Relaxed structures: NdMn2Si2

Films of NdMn2Si2 with (100) faces were cut to different thicknesses. Each has the bulk's composition, and bare surfaces. The in-plane lattice was held at the bulk's, and all atoms relaxed.

NdMn2Si2 (I4/mmm), spin-polarized, relaxed in PBEsol (VASP):
{"group": "I4/mmm", "cell": {"a": 3.873, "c": 10.454}, "sites": [["Mn", "4d", 0, 0.5, 0.25], ["Nd", "2a", 0, 0, 0], ["Si", "4e", 0, 0, 0.3765]]}

The (100) surface of NdMn2Si2 (I4/mmm), 3.9 Å film, spin-polarized, relaxed in PBEsol (VASP):
10
Lattice="10.4538 0 0 0 3.8728 0 0 0 14.9366" pbc="T T F"
Si 1.268 1.936 6.363
Si 9.186 1.936 6.363
Mn 2.568 0 6.599
Mn 7.886 0 6.599
Nd 5.227 1.936 6.727
Nd 0 0 8.209
Mn 2.659 1.936 8.338
Mn 7.795 1.936 8.338
Si 3.959 0 8.574
Si 6.495 0 8.574
